Relaxed structures: LiNbO2

Biaxial strain was applied to LiNbO2 in the (11-20) plane. Positive strain is tensile. The atoms and the rest of the lattice relaxed, so that the only stress is the imposed one.

LiNbO2 (P63/mmc), -2% biaxial strain in the (11-20) plane, relaxed in PBEsol (VASP):
{"group": "Cmcm", "cell": {"a": 2.914, "b": 4.908, "c": 10.182}, "sites": [["Li", "4a", 0, 0, 0], ["Nb", "4c", 0, 0.3346, 0.25], ["O", "8f", 0, 0.3313, 0.6212]]}

LiNbO2 (P63/mmc), -1% biaxial strain in the (11-20) plane, relaxed in PBEsol (VASP):
{"group": "Cmcm", "cell": {"a": 2.902, "b": 4.958, "c": 10.285}, "sites": [["Li", "4a", 0, 0, 0], ["Nb", "4c", 0, 0.3343, 0.25], ["O", "8f", 0, 0.332, 0.6223]]}

LiNbO2 (P63/mmc), +1% biaxial strain in the (11-20) plane, relaxed in PBEsol (VASP):
{"group": "Cmcm", "cell": {"a": 2.881, "b": 5.058, "c": 10.493}, "sites": [["Li", "4a", 0, 0, 0], ["Nb", "4c", 0, 0.3313, 0.75], ["O", "8f", 0, 0.3356, 0.1245]]}

LiNbO2 (P63/mmc), +2% biaxial strain in the (11-20) plane, relaxed in PBEsol (VASP):
{"group": "Cmcm", "cell": {"a": 2.871, "b": 5.108, "c": 10.597}, "sites": [["Li", "4a", 0, 0, 0], ["Nb", "4c", 0, 0.3285, 0.75], ["O", "8f", 0, 0.3386, 0.1256]]}

LiNbO2 (P63/mmc), +2% biaxial strain in the (11-20) plane, other dimensions held, relaxed in PBEsol (VASP):
{"group": "Cmcm", "cell": {"a": 2.891, "b": 5.108, "c": 10.597}, "sites": [["Li", "4a", 0, 0, 0], ["Nb", "4c", 0, 0.3295, 0.75], ["O", "8f", 0, 0.3374, 0.1258]]}
